Relaxed structures: BN

Hydrostatic pressure was applied to BN. The atoms and the lattice relaxed at each pressure.

BN (P63/mmc), at 1.5 GPa, relaxed in rev-vdW-DF2 (VASP):
{"group": "P6_3/mmc", "cell": {"a": 2.506, "c": 6.326}, "sites": [["B", "2b", 0, 0, 0.25], ["N", "2d", "1/3", "2/3", 0.75]]}

BN (P63/mmc), at 3 GPa, relaxed in rev-vdW-DF2 (VASP):
{"group": "P6_3/mmc", "cell": {"a": 2.503, "c": 6.168}, "sites": [["B", "2b", 0, 0, 0.25], ["N", "2d", "1/3", "2/3", 0.75]]}

BN (P63/mmc), at 4.5 GPa, relaxed in rev-vdW-DF2 (VASP):
{"group": "P6_3/mmc", "cell": {"a": 2.5, "c": 6.044}, "sites": [["B", "2b", 0, 0, 0.25], ["N", "2d", "1/3", "2/3", 0.75]]}
